Relaxed structures: ScBi2InO6

In ScBi2InO6, a fraction x of the Bi atoms was replaced by Sb. Every composition used one cell of 10 atoms with 2 of these sites, and the atoms and the lattice relaxed.

ScBi2InO6 (R3), relaxed in PBEsol:
{"group": "R3", "cell": {"a": 5.771, "c": 14.461}, "sites": [["Bi", "3a", 0, 0, 0.0017], ["Bi", "3a", 0, 0, 0.5016], ["In", "3a", 0, 0, 0.2831], ["O", "9b", 0.0221, 0.4208, 0.0557], ["O", "9b", 0.0348, 0.6116, 0.5539], ["Sc", "3a", 0, 0, 0.7841]]}
